Crystal record: K2SO (P3)

This crystal was derived from Na2SO (P3; itself made from NaS by substitution) by replacing Na by K.

PBEsol: plane-wave DFT (VASP), gave the structure
B3LYP: hybrid DFT (VASP), at the PBEsol geometry
MACE-MPA-0: machine-learned potential, relaxed for itself
r2SCAN+rVV10: meta-GGA DFT (VASP), at the PBEsol geometry

Computing times, on virtual CPUs of a shared server
Method | k-points | One run
PBEsol (VASP) | 4×4×5 | 4.7 min on 1 CPU
r2SCAN+rVV10 (VASP) | 4×4×5 | 6.8 min on 2 CPUs
B3LYP (VASP) | 2×2×3 | 11 min on 2 CPUs
MACE-MPA-0 | n/a | under 1 s on 1 CPU
One run is the wall time to compute the 12-atom cell from scratch, at fixed geometry with those k-points, plus any analysis of its bands, orbitals and charges, which differs between methods.

A machine-learned potential finds that this structure, once disturbed, distorts and gains at least 35 meV per atom. The B3LYP k-mesh misses a band edge, which was reached by a step of 0.22 eV along the PBEsol bands. The formation energy's elemental references include the S8 molecule.

Trigonal, P3 (No. 143), with a = 7.957 Å, c = 5.295 Å
O 1a (0, 0, 0.249), 1b (1/3, 2/3, 0.834), 1c (2/3, 1/3, 0.249)
K 3d (0.0180, 0.2862, 0.998), 3d (0.6076, 0.0127, 0.509)
S 1a (0, 0, 0.566), 1b (1/3, 2/3, 0.155), 1c (2/3, 1/3, 0.928)

Property | Method and value
Band gap (eV) | PBEsol gives 1.62, B3LYP gives 3.38, r2SCAN+rVV10 gives 2.01
Formation energy (eV/atom) | PBEsol gives −1.092, MACE-MPA-0 gives −1.118
Volume per atom (Å³) | PBEsol gives 24.19, MACE-MPA-0 gives 25.19
Harmonic-mean electron mass (m_e) | PBEsol gives 0.674

In PBEsol the gap is indirect; the valence edge is mainly O p and S p.

At 0 K, MACE-MPA-0 finds it unstable against strain.